Relaxed structures: MgAgCu2

The outermost plane of Ag on both faces of a (100) film of MgAgCu2 was replaced by Pd, In or Au. The film has 20 atoms in its cell. They relaxed, at the in-plane lattice that an earlier step gave it.

A (100) film of MgAgCu2, about 10 Å thick ({110} on the underlying tetragonal axes), relaxed in PBEsol:
20
Lattice="7.6811 0 0 0 3.8483 0 0 0 20.6967" pbc="T T F"
Mg 3.841 1.924 6.348
Ag 0 1.924 6.469
Cu 1.857 0 6.715
Cu 5.824 0 6.715
Ag 3.841 0 8.388
Cu 1.932 1.924 8.405
Cu 5.749 1.924 8.405
Mg 0 0 8.479
Cu 1.942 0 10.348
Cu 5.74 0 10.348
Ag 0 1.924 10.348
Mg 3.841 1.924 10.348
Mg 0 0 12.218
Ag 3.841 0 12.308
Cu 1.932 1.924 12.292
Cu 5.749 1.924 12.292
Cu 1.857 0 13.982
Cu 5.824 0 13.982
Ag 0 1.924 14.228
Mg 3.841 1.924 14.349

A (100) film of MgAgCu2, about 10 Å thick ({110} on the underlying tetragonal axes), relaxed in r2SCAN:
20
Lattice="7.6811 0 0 0 3.8483 0 0 0 20.6967" pbc="T T F"
Mg 3.841 1.924 6.295
Ag 0 1.924 6.412
Cu 1.868 0 6.673
Cu 5.813 0 6.673
Ag 3.841 0 8.371
Cu 1.927 1.924 8.377
Cu 5.754 1.924 8.377
Mg 0 0 8.453
Cu 1.94 0 10.348
Cu 5.742 0 10.348
Ag 0 1.924 10.348
Mg 3.841 1.924 10.348
Mg 0 0 12.244
Ag 3.841 0 12.326
Cu 1.927 1.924 12.32
Cu 5.754 1.924 12.32
Cu 1.868 0 14.023
Cu 5.813 0 14.023
Ag 0 1.924 14.285
Mg 3.841 1.924 14.401

A (100) film of MgAgCu2, about 10 Å thick ({110} on the underlying tetragonal axes), with Pd for the outermost Ag, relaxed in PBEsol:
20
Lattice="7.6811 0 0 0 3.8483 0 0 0 21.0014" pbc="T T F"
Mg 3.841 1.924 6.477
Cu 1.828 0 6.841
Cu 5.853 0 6.841
Pd 0 1.924 6.79
Ag 3.841 0 8.517
Mg 0 0 8.614
Cu 1.932 1.924 8.552
Cu 5.749 1.924 8.552
Cu 1.945 0 10.501
Cu 5.736 0 10.501
Ag 0 1.924 10.501
Mg 3.841 1.924 10.501
Mg 0 0 12.388
Cu 1.932 1.924 12.45
Cu 5.749 1.924 12.45
Ag 3.841 0 12.484
Cu 1.828 0 14.161
Cu 5.853 0 14.161
Pd 0 1.924 14.211
Mg 3.841 1.924 14.524

A (100) film of MgAgCu2, about 10 Å thick ({110} on the underlying tetragonal axes), with Pd for the outermost Ag, relaxed in r2SCAN:
20
Lattice="7.6811 0 0 0 3.8483 0 0 0 21.0014" pbc="T T F"
Mg 3.841 1.924 6.431
Cu 1.838 0 6.799
Cu 5.843 0 6.799
Pd 0 1.924 6.75
Ag 3.841 0 8.501
Cu 1.931 1.924 8.527
Cu 5.75 1.924 8.527
Mg 0 0 8.585
Cu 1.94 0 10.501
Cu 5.741 0 10.501
Ag 0 1.924 10.501
Mg 3.841 1.924 10.501
Mg 0 0 12.416
Ag 3.841 0 12.501
Cu 1.931 1.924 12.475
Cu 5.75 1.924 12.475
Cu 1.838 0 14.203
Cu 5.843 0 14.203
Pd 0 1.924 14.251
Mg 3.841 1.924 14.57

A (100) film of MgAgCu2, about 10 Å thick ({110} on the underlying tetragonal axes), with In for the outermost Ag, relaxed in PBEsol:
20
Lattice="7.6811 0 0 0 3.8483 0 0 0 21.0014" pbc="T T F"
In 0 1.924 6.34
Mg 3.841 1.924 6.466
Cu 1.847 0 6.822
Cu 5.835 0 6.822
Ag 3.841 0 8.506
Cu 1.923 1.924 8.552
Cu 5.758 1.924 8.552
Mg 0 0 8.662
Cu 1.972 0 10.501
Cu 5.709 0 10.501
Ag 0 1.924 10.501
Mg 3.841 1.924 10.501
Mg 0 0 12.339
Cu 1.923 1.924 12.449
Cu 5.758 1.924 12.449
Ag 3.841 0 12.496
Cu 1.847 0 14.179
Cu 5.835 0 14.179
Mg 3.841 1.924 14.536
In 0 1.924 14.661

A (100) film of MgAgCu2, about 10 Å thick ({110} on the underlying tetragonal axes), with In for the outermost Ag, relaxed in r2SCAN:
20
Lattice="7.6811 0 0 0 3.8483 0 0 0 21.0014" pbc="T T F"
In 0 1.924 6.3
Mg 3.841 1.924 6.412
Cu 1.85 0 6.777
Cu 5.831 0 6.777
Ag 3.841 0 8.482
Cu 1.922 1.924 8.525
Cu 5.76 1.924 8.525
Mg 0 0 8.638
Cu 1.971 0 10.501
Cu 5.71 0 10.501
Ag 0 1.924 10.501
Mg 3.841 1.924 10.501
Mg 0 0 12.363
Ag 3.841 0 12.52
Cu 1.922 1.924 12.476
Cu 5.76 1.924 12.476
Cu 1.85 0 14.224
Cu 5.831 0 14.224
Mg 3.841 1.924 14.589
In 0 1.924 14.702

A (100) film of MgAgCu2, about 10 Å thick ({110} on the underlying tetragonal axes), with Au for the outermost Ag, relaxed in PBEsol:
20
Lattice="7.6811 0 0 0 3.8483 0 0 0 21.0014" pbc="T T F"
Mg 3.841 1.924 6.487
Au 0 1.924 6.725
Cu 1.825 0 6.834
Cu 5.856 0 6.834
Ag 3.841 0 8.505
Mg 0 0 8.646
Cu 1.948 1.924 8.566
Cu 5.733 1.924 8.566
Cu 1.951 0 10.501
Cu 5.73 0 10.501
Ag 0 1.924 10.501
Mg 3.841 1.924 10.501
Mg 0 0 12.356
Cu 1.948 1.924 12.436
Cu 5.733 1.924 12.436
Ag 3.841 0 12.497
Cu 1.825 0 14.168
Cu 5.856 0 14.168
Au 0 1.924 14.277
Mg 3.841 1.924 14.515

A (100) film of MgAgCu2, about 10 Å thick ({110} on the underlying tetragonal axes), with Au for the outermost Ag, relaxed in r2SCAN:
20
Lattice="7.6811 0 0 0 3.8483 0 0 0 21.0014" pbc="T T F"
Mg 3.841 1.924 6.441
Au 0 1.924 6.688
Cu 1.833 0 6.79
Cu 5.848 0 6.79
Ag 3.841 0 8.484
Cu 1.947 1.924 8.544
Cu 5.734 1.924 8.544
Mg 0 0 8.62
Cu 1.95 0 10.501
Cu 5.731 0 10.501
Ag 0 1.924 10.501
Mg 3.841 1.924 10.501
Mg 0 0 12.382
Ag 3.841 0 12.518
Cu 1.947 1.924 12.458
Cu 5.734 1.924 12.458
Cu 1.833 0 14.211
Cu 5.848 0 14.211
Au 0 1.924 14.313
Mg 3.841 1.924 14.561
